Relaxed structures: SrCu2O3

Hydrostatic pressure was applied to SrCu2O3. The atoms and the lattice relaxed at each pressure.

SrCu2O3 (Cmmm), at 1.5 GPa, relaxed in r2SCAN (our DFT code):
{"group": "Cmmm", "cell": {"a": 3.915, "b": 11.459, "c": 3.471}, "sites": [["Cu", "4i", 0, 0.335, 0], ["O", "2b", 0, 0.5, 0], ["O", "4i", 0, 0.1705, 0], ["Sr", "2d", 0, 0, 0.5]]}

SrCu2O3 (Cmmm), at 1.5 GPa, relaxed in PBEsol (our DFT code):
{"group": "Cmmm", "cell": {"a": 3.899, "b": 11.415, "c": 3.449}, "sites": [["Cu", "4i", 0, 0.3352, 0], ["O", "2b", 0, 0.5, 0], ["O", "4i", 0, 0.1704, 0], ["Sr", "2d", 0, 0, 0.5]]}

SrCu2O3 (Cmmm), at 1.5 GPa, relaxed in LDA (SIESTA):
{"group": "Cmmm", "cell": {"a": 3.872, "b": 11.353, "c": 3.378}, "sites": [["Cu", "4i", 0, 0.3349, 0], ["O", "2b", 0, 0.5, 0], ["O", "4i", 0, 0.1693, 0], ["Sr", "2d", 0, 0, 0.5]]}

SrCu2O3 (Cmmm), at 3 GPa, relaxed in r2SCAN (our DFT code):
{"group": "Cmmm", "cell": {"a": 3.905, "b": 11.442, "c": 3.433}, "sites": [["Cu", "4i", 0, 0.335, 0], ["O", "2b", 0, 0.5, 0], ["O", "4i", 0, 0.1704, 0], ["Sr", "2d", 0, 0, 0.5]]}

SrCu2O3 (Cmmm), at 3 GPa, relaxed in PBEsol (our DFT code):
{"group": "Cmmm", "cell": {"a": 3.889, "b": 11.398, "c": 3.409}, "sites": [["Cu", "4i", 0, 0.3352, 0], ["O", "2b", 0, 0.5, 0], ["O", "4i", 0, 0.1704, 0], ["Sr", "2d", 0, 0, 0.5]]}

SrCu2O3 (Cmmm), at 3 GPa, relaxed in LDA (SIESTA):
{"group": "Cmmm", "cell": {"a": 3.863, "b": 11.339, "c": 3.343}, "sites": [["Cu", "4i", 0, 0.3349, 0], ["O", "2b", 0, 0.5, 0], ["O", "4i", 0, 0.1694, 0], ["Sr", "2d", 0, 0, 0.5]]}

SrCu2O3 (Cmmm), at 4.5 GPa, relaxed in r2SCAN (our DFT code):
{"group": "Cmmm", "cell": {"a": 3.895, "b": 11.425, "c": 3.397}, "sites": [["Cu", "4i", 0, 0.3349, 0], ["O", "2b", 0, 0.5, 0], ["O", "4i", 0, 0.1705, 0], ["Sr", "2d", 0, 0, 0.5]]}

SrCu2O3 (Cmmm), at 4.5 GPa, relaxed in PBEsol (our DFT code):
{"group": "Cmmm", "cell": {"a": 3.879, "b": 11.382, "c": 3.372}, "sites": [["Cu", "4i", 0, 0.3351, 0], ["O", "2b", 0, 0.5, 0], ["O", "4i", 0, 0.1704, 0], ["Sr", "2d", 0, 0, 0.5]]}

SrCu2O3 (Cmmm), at 4.5 GPa, relaxed in LDA (SIESTA):
{"group": "Cmmm", "cell": {"a": 3.856, "b": 11.323, "c": 3.311}, "sites": [["Cu", "4i", 0, 0.3348, 0], ["O", "2b", 0, 0.5, 0], ["O", "4i", 0, 0.1694, 0], ["Sr", "2d", 0, 0, 0.5]]}
